Relaxed structures: AlAs

Biaxial strain was applied to AlAs in the (110) plane. Positive strain is tensile. The atoms and the rest of the lattice relaxed, so that the only stress is the imposed one.

AlAs (F-43m), -0.75% biaxial strain in the (110) plane, relaxed in PBEsol (Quantum ESPRESSO):
{"group": "Imm2", "cell": {"a": 3.986, "b": 4.036, "c": 5.637}, "sites": [["Al", "2a", 0, 0, 0.001], ["As", "2b", 0, 0.5, 0.249]]}

AlAs (F-43m), -0.75% biaxial strain in the (110) plane, relaxed in PBE (VASP):
{"group": "Imm2", "cell": {"a": 4.023, "b": 4.072, "c": 5.689}, "sites": [["Al", "2a", 0, 0, 0.0009], ["As", "2b", 0, 0.5, 0.2491]]}

AlAs (F-43m), -0.75% biaxial strain in the (110) plane, relaxed in r2SCAN+D3(BJ) (VASP):
{"group": "Imm2", "cell": {"a": 3.966, "b": 4.014, "c": 5.609}, "sites": [["Al", "2a", 0, 0, 0.0009], ["As", "2b", 0, 0.5, 0.2491]]}

AlAs (F-43m), +0.75% biaxial strain in the (110) plane, relaxed in PBEsol (Quantum ESPRESSO):
{"group": "Imm2", "cell": {"a": 3.998, "b": 4.046, "c": 5.722}, "sites": [["Al", "2a", 0, 0, 0.0009], ["As", "2b", 0, 0.5, 0.2491]]}

AlAs (F-43m), +0.75% biaxial strain in the (110) plane, relaxed in PBE (VASP):
{"group": "Imm2", "cell": {"a": 4.036, "b": 4.084, "c": 5.775}, "sites": [["Al", "2a", 0, 0, 0.0008], ["As", "2b", 0, 0.5, 0.2492]]}

AlAs (F-43m), +0.75% biaxial strain in the (110) plane, relaxed in r2SCAN+D3(BJ) (VASP):
{"group": "Imm2", "cell": {"a": 3.979, "b": 4.026, "c": 5.694}, "sites": [["Al", "2a", 0, 0, 0.0008], ["As", "2b", 0, 0.5, 0.2492]]}

AlAs (F-43m), +1.5% biaxial strain in the (110) plane, relaxed in PBEsol (Quantum ESPRESSO):
{"group": "Imm2", "cell": {"a": 3.98, "b": 4.076, "c": 5.765}, "sites": [["Al", "2a", 0, 0, 0.0017], ["As", "2b", 0, 0.5, 0.2483]]}

AlAs (F-43m), +1.5% biaxial strain in the (110) plane, relaxed in PBE (VASP):
{"group": "Imm2", "cell": {"a": 4.02, "b": 4.114, "c": 5.818}, "sites": [["Al", "2a", 0, 0, 0.0015], ["As", "2b", 0, 0.5, 0.2485]]}

AlAs (F-43m), +1.5% biaxial strain in the (110) plane, relaxed in r2SCAN+D3(BJ) (VASP):
{"group": "Imm2", "cell": {"a": 3.963, "b": 4.056, "c": 5.736}, "sites": [["Al", "2a", 0, 0, 0.9984], ["As", "2b", 0, 0.5, 0.7516]]}

AlAs (F-43m), +1.5% biaxial strain in the (110) plane, other dimensions held, relaxed in PBEsol (Quantum ESPRESSO):
{"group": "Imm2", "cell": {"a": 4.016, "b": 4.076, "c": 5.765}, "sites": [["Al", "2a", 0, 0, 0.001], ["As", "2b", 0, 0.5, 0.249]]}

AlAs (F-43m), +1.5% biaxial strain in the (110) plane, other dimensions held, relaxed in PBE (VASP):
{"group": "Imm2", "cell": {"a": 4.053, "b": 4.114, "c": 5.818}, "sites": [["Al", "2a", 0, 0, 0.0009], ["As", "2b", 0, 0.5, 0.2491]]}

AlAs (F-43m), +1.5% biaxial strain in the (110) plane, other dimensions held, relaxed in r2SCAN+D3(BJ) (VASP):
{"group": "Imm2", "cell": {"a": 3.996, "b": 4.056, "c": 5.736}, "sites": [["Al", "2a", 0, 0, 0.999], ["As", "2b", 0, 0.5, 0.751]]}
